Relaxed structures: Fe6CoPt

A uniaxial stress strained Fe6CoPt along [110]. Positive strain is tensile. The atoms and the rest of the lattice relaxed, so that the only stress is the imposed one.

Fe6CoPt (P4/mmm), spin-polarized, relaxed in PBE (VASP):
{"group": "P4/mmm", "cell": {"a": 4.111, "c": 5.829}, "sites": [["Co", "1b", 0, 0, 0.5], ["Fe", "1c", 0.5, 0.5, 0], ["Fe", "1d", 0.5, 0.5, 0.5], ["Fe", "4i", 0, 0.5, 0.263], ["Pt", "1a", 0, 0, 0]]}

Fe6CoPt (P4/mmm), -1% uniaxial strain along [110], spin-polarized, relaxed in PBE (VASP):
{"group": "Cmmm", "cell": {"a": 5.756, "b": 5.833, "c": 5.854}, "sites": [["Co", "2d", 0, 0, 0.5], ["Fe", "2b", 0, 0.5, 0], ["Fe", "2c", 0, 0.5, 0.5], ["Fe", "8m", 0.25, 0.25, 0.2631], ["Pt", "2a", 0, 0, 0]]}

Fe6CoPt (P4/mmm), -2% uniaxial strain along [110], spin-polarized, relaxed in PBE (VASP):
{"group": "Cmmm", "cell": {"a": 5.698, "b": 5.852, "c": 5.878}, "sites": [["Co", "2d", 0, 0, 0.5], ["Fe", "2b", 0, 0.5, 0], ["Fe", "2c", 0, 0.5, 0.5], ["Fe", "8m", 0.25, 0.25, 0.2633], ["Pt", "2a", 0, 0, 0]]}

Fe6CoPt (P4/mmm), -3% uniaxial strain along [110], spin-polarized, relaxed in PBE (VASP):
{"group": "Cmmm", "cell": {"a": 5.64, "b": 5.87, "c": 5.905}, "sites": [["Co", "2d", 0, 0, 0.5], ["Fe", "2b", 0, 0.5, 0], ["Fe", "2c", 0, 0.5, 0.5], ["Fe", "8m", 0.25, 0.25, 0.2635], ["Pt", "2a", 0, 0, 0]]}

Fe6CoPt (P4/mmm), -3% uniaxial strain along [110], other dimensions held, spin-polarized, relaxed in PBE (VASP):
{"group": "Cmmm", "cell": {"a": 5.64, "b": 5.815, "c": 5.829}, "sites": [["Co", "2d", 0, 0, 0.5], ["Fe", "2b", 0, 0.5, 0], ["Fe", "2c", 0, 0.5, 0.5], ["Fe", "8m", 0.25, 0.25, 0.2635], ["Pt", "2a", 0, 0, 0]]}
